Relaxed structures: Ta2VSi2

Films of Ta2VSi2 with (100) faces were cut to different thicknesses. Each has the bulk's composition, and bare surfaces. Indices refer to the conventional cell of the ordered crystal (P4/mbm). The in-plane lattice was held at the bulk's, and all atoms relaxed.

Ta2VSi2 (P4/mbm), relaxed in N12 (VASP):
{"group": "P4/mbm", "cell": {"a": 6.447, "c": 3.567}, "sites": [["Si", "4h", 0.1327, 0.3673, 0.5], ["Ta", "4g", 0.1707, 0.6707, 0], ["V", "2b", 0, 0, 0.5]]}

The (100) surface of Ta2VSi2 (P4/mbm), 6.4 Å film, relaxed in r2SCAN (VASP):
10
Lattice="6.4612 0 0 0 3.5526 0 0 0 18.4232" pbc="T T F"
Si 2.389 1.776 6.609
Ta 4.489 0 6.712
V 6.428 1.776 7.621
Si 4.003 1.776 8.448
Ta 2.075 0 8.676
Ta 5.306 0 9.747
Si 0.773 1.776 9.975
V 3.197 1.776 10.802
Ta 1.258 0 11.711
Si 5.619 1.776 11.815

The (100) surface of Ta2VSi2 (P4/mbm), 6.4 Å film, relaxed in PBEsol (VASP):
10
Lattice="6.4376 0 0 0 3.539 0 0 0 18.4232" pbc="T T F"
Si 2.373 1.77 6.616
Ta 4.476 0 6.722
V 6.393 1.77 7.63
Si 3.99 1.77 8.458
Ta 2.081 0 8.691
Ta 5.3 0 9.732
Si 0.771 1.77 9.965
V 3.175 1.77 10.793
Ta 1.258 0 11.702
Si 5.591 1.77 11.807

The (100) surface of Ta2VSi2 (P4/mbm), 6.4 Å film, relaxed in N12 (VASP):
10
Lattice="6.4469 0 0 0 3.5675 0 0 0 18.4232" pbc="T T F"
Si 2.389 1.784 6.609
Ta 4.452 0 6.752
V 6.431 1.784 7.6
Si 4.016 1.784 8.49
Ta 2.052 0 8.61
Ta 5.276 0 9.813
Si 0.793 1.784 9.934
V 3.208 1.784 10.824
Ta 1.229 0 11.671
Si 5.613 1.784 11.814

The (100) surface of Ta2VSi2 (P4/mbm), 9.7 Å film, relaxed in r2SCAN (VASP):
15
Lattice="6.4612 0 0 0 3.5526 0 0 0 21.642" pbc="T T F"
Si 2.423 1.776 6.609
Ta 4.561 0 6.7
V 0.009 1.776 7.61
Si 4.053 1.776 8.42
Ta 2.144 0 8.684
Ta 5.34 0 9.727
Si 0.839 1.776 9.963
V 3.231 1.776 10.821
Si 5.622 1.776 11.679
Ta 1.122 0 11.915
Ta 4.317 0 12.958
Si 2.408 1.776 13.222
V 6.452 1.776 14.032
Ta 1.9 0 14.942
Si 4.038 1.776 15.033

The (100) surface of Ta2VSi2 (P4/mbm), 9.7 Å film, relaxed in PBEsol (VASP):
15
Lattice="6.4376 0 0 0 3.539 0 0 0 21.642" pbc="T T F"
Si 2.413 1.77 6.615
Ta 4.554 0 6.717
V 6.436 1.77 7.632
Si 4.034 1.77 8.435
Ta 2.137 0 8.688
Ta 5.331 0 9.719
Si 0.845 1.77 9.968
V 3.219 1.77 10.821
Si 5.592 1.77 11.674
Ta 1.106 0 11.923
Ta 4.3 0 12.954
Si 2.404 1.77 13.207
V 0.002 1.77 14.01
Ta 1.884 0 14.925
Si 4.025 1.77 15.027

The (100) surface of Ta2VSi2 (P4/mbm), 9.7 Å film, relaxed in N12 (VASP):
15
Lattice="6.4469 0 0 0 3.5675 0 0 0 21.642" pbc="T T F"
Si 2.416 1.784 6.624
Ta 4.523 0 6.728
V 0.018 1.784 7.6
Si 4.062 1.784 8.453
Ta 2.132 0 8.651
Ta 5.338 0 9.748
Si 0.854 1.784 9.942
V 3.223 1.784 10.821
Si 5.593 1.784 11.7
Ta 1.109 0 11.894
Ta 4.315 0 12.991
Si 2.385 1.784 13.189
V 6.429 1.784 14.042
Ta 1.923 0 14.914
Si 4.031 1.784 15.018

The (100) surface of Ta2VSi2 (P4/mbm), 12.9 Å film, relaxed in r2SCAN (VASP):
20
Lattice="6.4612 0 0 0 3.5526 0 0 0 24.8609" pbc="T T F"
Si 2.389 1.776 6.607
Ta 4.535 0 6.694
V 6.439 1.776 7.602
Si 4.027 1.776 8.408
Ta 2.123 0 8.691
Ta 5.31 0 9.718
Si 0.812 1.776 9.951
V 3.209 1.776 10.803
Si 5.6 1.776 11.665
Ta 1.092 0 11.907
Ta 4.323 0 12.954
Si 2.37 1.776 13.196
V 6.44 1.776 14.058
Si 4.043 1.776 14.91
Ta 2.079 0 15.142
Ta 5.353 0 16.17
Si 0.796 1.776 16.453
V 3.209 1.776 17.259
Ta 1.304 0 18.167
Si 5.62 1.776 18.254

The (100) surface of Ta2VSi2 (P4/mbm), 12.9 Å film, relaxed in PBEsol (VASP):
20
Lattice="6.4376 0 0 0 3.539 0 0 0 24.8609" pbc="T T F"
Si 2.38 1.77 6.618
Ta 4.528 0 6.718
V 6.407 1.77 7.63
Si 4.007 1.77 8.431
Ta 2.114 0 8.695
Ta 5.3 0 9.718
Si 0.819 1.77 9.957
V 3.197 1.77 10.813
Si 5.573 1.77 11.667
Ta 1.082 0 11.909
Ta 4.301 0 12.952
Si 2.354 1.77 13.194
V 6.416 1.77 14.048
Si 4.038 1.77 14.903
Ta 2.081 0 15.143
Ta 5.333 0 16.166
Si 0.788 1.77 16.43
V 3.188 1.77 17.231
Ta 1.309 0 18.143
Si 5.599 1.77 18.243

The (100) surface of Ta2VSi2 (P4/mbm), 12.9 Å film, relaxed in N12 (VASP):
20
Lattice="6.4469 0 0 0 3.5675 0 0 0 24.8609" pbc="T T F"
Si 2.383 1.784 6.626
Ta 4.501 0 6.721
V 6.433 1.784 7.594
Si 4.034 1.784 8.441
Ta 2.11 0 8.661
Ta 5.312 0 9.734
Si 0.828 1.784 9.934
V 3.202 1.784 10.81
Si 5.572 1.784 11.68
Ta 1.083 0 11.893
Ta 4.306 0 12.968
Si 2.349 1.784 13.181
V 6.425 1.784 14.051
Si 4.051 1.784 14.927
Ta 2.088 0 15.127
Ta 5.334 0 16.2
Si 0.811 1.784 16.42
V 3.21 1.784 17.266
Ta 1.277 0 18.14
Si 5.606 1.784 18.235
